Relaxed structures: Pb6S3Se2Te

In Pb6S3Se2Te, every Pb atom was replaced by Ge or Cd. Each began in the structure of Pb6S3Se2Te, and the atoms and the lattice relaxed within its symmetry.

Pb6S3Se2Te (C2/m), relaxed in r2SCAN:
{"group": "C2/m", "cell": {"a": 18.917, "b": 4.34, "c": 8.681, "beta": 103.28}, "sites": [["Pb", "4i", 0.003, 0.5, 0.7327], ["Pb", "4i", 0.1658, 0, 0.5885], ["Pb", "4i", 0.173, 0, 0.0822], ["S", "2c", 0, 0, 0.5], ["S", "4i", 0.1646, 0.5, 0.8281], ["Se", "4i", 0.1683, 0.5, 0.3312], ["Te", "2a", 0, 0, 0]]}

Pb6S3Se2Te (C2/m), relaxed in PBEsol:
{"group": "C2/m", "cell": {"a": 18.676, "b": 4.286, "c": 8.57, "beta": 103.27}, "sites": [["Pb", "4i", 0.0025, 0.5, 0.7323], ["Pb", "4i", 0.1654, 0, 0.5878], ["Pb", "4i", 0.1733, 0, 0.0805], ["S", "2c", 0, 0, 0.5], ["S", "4i", 0.1645, 0.5, 0.8298], ["Se", "4i", 0.1678, 0.5, 0.3321], ["Te", "2a", 0, 0, 0]]}

Ge6S3Se2Te (C2/m), relaxed in PBEsol:
{"group": "C2/m", "cell": {"a": 16.993, "b": 3.891, "c": 7.874, "beta": 102.55}, "sites": [["Ge", "4i", 0.0036, 0.5, 0.7308], ["Ge", "4i", 0.1633, 0, 0.6], ["Ge", "4i", 0.1735, 0, 0.096], ["S", "2c", 0, 0, 0.5], ["S", "4i", 0.1591, 0.5, 0.8126], ["Se", "4i", 0.17, 0.5, 0.3237], ["Te", "2a", 0, 0, 0]]}

Cd6S3Se2Te (C2/m), unstable to distortion according to a learned potential, relaxed in PBEsol:
{"group": "C2/m", "cell": {"a": 17.268, "b": 3.912, "c": 7.942, "beta": 103.28}, "sites": [["Cd", "4i", 0.0011, 0.5, 0.7283], ["Cd", "4i", 0.1673, 0, 0.5903], ["Cd", "4i", 0.1745, 0, 0.0838], ["S", "2c", 0, 0, 0.5], ["S", "4i", 0.1681, 0.5, 0.8313], ["Se", "4i", 0.1661, 0.5, 0.3376], ["Te", "2a", 0, 0, 0]]}
